Relaxed structures: VW3Si8

Films of VW3Si8 with (010) faces were cut to different thicknesses. Each has the bulk's composition, and bare surfaces. Indices refer to the conventional cell of the ordered crystal (Immm). On the tetragonal axes of the simpler crystal in which V and W aren't told apart, (010) is of the type {001}. The in-plane lattice was held at the bulk's, and all atoms relaxed.

The (010) surface of VW3Si8 (Immm), 3.9 Å film, relaxed in PBE (Quantum ESPRESSO):
12
Lattice="9.0727 0 0 0 4.5348 0 0 0 15.6822" pbc="T T F"
Si 0 0 6.591
Si 4.536 0 6.625
Si 2.291 2.267 6.611
Si 6.781 2.267 6.611
W 2.265 0 7.841
W 6.808 0 7.841
W 0 2.267 7.841
V 4.536 2.267 7.841
Si 0 0 9.091
Si 4.536 0 9.057
Si 2.291 2.267 9.071
Si 6.781 2.267 9.071

The (010) surface of VW3Si8 (Immm), 7.9 Å film, relaxed in PBE (Quantum ESPRESSO):
24
Lattice="9.0727 0 0 0 4.5348 0 0 0 19.6114" pbc="T T F"
Si 0 0 6.575
Si 2.287 2.267 6.65
Si 6.785 2.267 6.65
Si 4.536 0 6.68
V 4.536 2.267 7.805
W 2.257 0 7.896
W 6.816 0 7.896
W 0 2.267 7.868
Si 0 0 9.183
Si 4.536 0 9.159
Si 2.308 2.267 9.158
Si 6.764 2.267 9.158
Si 4.536 2.267 10.428
Si 2.228 0 10.453
Si 6.845 0 10.453
Si 0 2.267 10.453
W 4.536 0 11.743
W 2.28 2.267 11.716
W 6.793 2.267 11.716
V 0 0 11.807
Si 0 2.267 12.931
Si 2.249 0 12.962
Si 6.824 0 12.962
Si 4.536 2.267 13.037

The (010) surface of VW3Si8 (Immm), 11.8 Å film, relaxed in PBE (Quantum ESPRESSO):
36
Lattice="9.0727 0 0 0 4.5348 0 0 0 23.5405" pbc="T T F"
Si 0 0 6.604
Si 2.29 2.267 6.615
Si 6.783 2.267 6.615
Si 4.536 0 6.683
V 4.536 2.267 7.819
W 2.268 0 7.885
W 6.805 0 7.885
W 0 2.267 7.853
Si 4.536 0 9.148
Si 2.305 2.267 9.135
Si 6.768 2.267 9.135
Si 0 0 9.185
Si 4.536 2.267 10.434
Si 2.223 0 10.47
Si 6.85 0 10.47
Si 0 2.267 10.476
V 0 0 11.77
W 4.536 0 11.77
W 2.274 2.267 11.77
W 6.799 2.267 11.77
Si 2.223 0 13.071
Si 6.85 0 13.071
Si 0 2.267 13.065
Si 4.536 2.267 13.106
Si 0 0 14.355
Si 4.536 0 14.392
Si 2.305 2.267 14.406
Si 6.768 2.267 14.406
W 2.268 0 15.655
W 6.805 0 15.655
W 0 2.267 15.687
V 4.536 2.267 15.721
Si 0 0 16.936
Si 4.536 0 16.858
Si 2.29 2.267 16.925
Si 6.783 2.267 16.925
